Relaxed structures: Cd2ZnSe2Te

In Cd2ZnSe2Te, every Cd atom was replaced by Be, Mg, Hg or Pb. Each began in the structure of Cd2ZnSe2Te, and the atoms and the lattice relaxed within its symmetry.

Cd2ZnSe2Te (I-4m2), relaxed in LDA (GPAW):
{"group": "I-4m2", "cell": {"a": 4.221, "c": 17.997}, "sites": [["Cd", "4e", 0, 0, 0.346], ["Se", "4f", 0, 0.5, 0.0694], ["Te", "2d", 0, 0.5, 0.75], ["Zn", "2a", 0, 0, 0]]}

Cd2ZnSe2Te (I-4m2), relaxed in AM05 (SIESTA):
{"group": "I-4m2", "cell": {"a": 4.289, "c": 18.264}, "sites": [["Cd", "4e", 0, 0, 0.3464], ["Se", "4f", 0, 0.5, 0.069], ["Te", "2d", 0, 0.5, 0.75], ["Zn", "2a", 0, 0, 0]]}

Hg2ZnSe2Te (I-4m2), relaxed in LDA (GPAW):
{"group": "I-4m2", "cell": {"a": 4.245, "c": 18.145}, "sites": [["Hg", "4e", 0, 0, 0.346], ["Se", "4f", 0, 0.5, 0.0679], ["Te", "2d", 0, 0.5, 0.75], ["Zn", "2a", 0, 0, 0]]}

Pb2ZnSe2Te (I-4m2), unstable to distortion according to a learned potential, relaxed in AM05 (SIESTA):
{"group": "I-4m2", "cell": {"a": 4.41, "c": 21.345}, "sites": [["Pb", "4e", 0, 0, 0.352], ["Se", "4f", 0, 0.5, 0.0567], ["Te", "2d", 0, 0.5, 0.75], ["Zn", "2a", 0, 0, 0]]}

Pb2ZnSe2Te (I-4m2), held on the lattice of Cd2ZnSe2Te, relaxed in PBEsol (VASP):
{"group": "I-4m2", "cell": {"a": 4.288, "c": 18.266}, "sites": [["Pb", "4e", 0, 0, 0.3567], ["Se", "4f", 0, 0.5, 0.0508], ["Te", "2d", 0, 0.5, 0.75], ["Zn", "2a", 0, 0, 0]]}
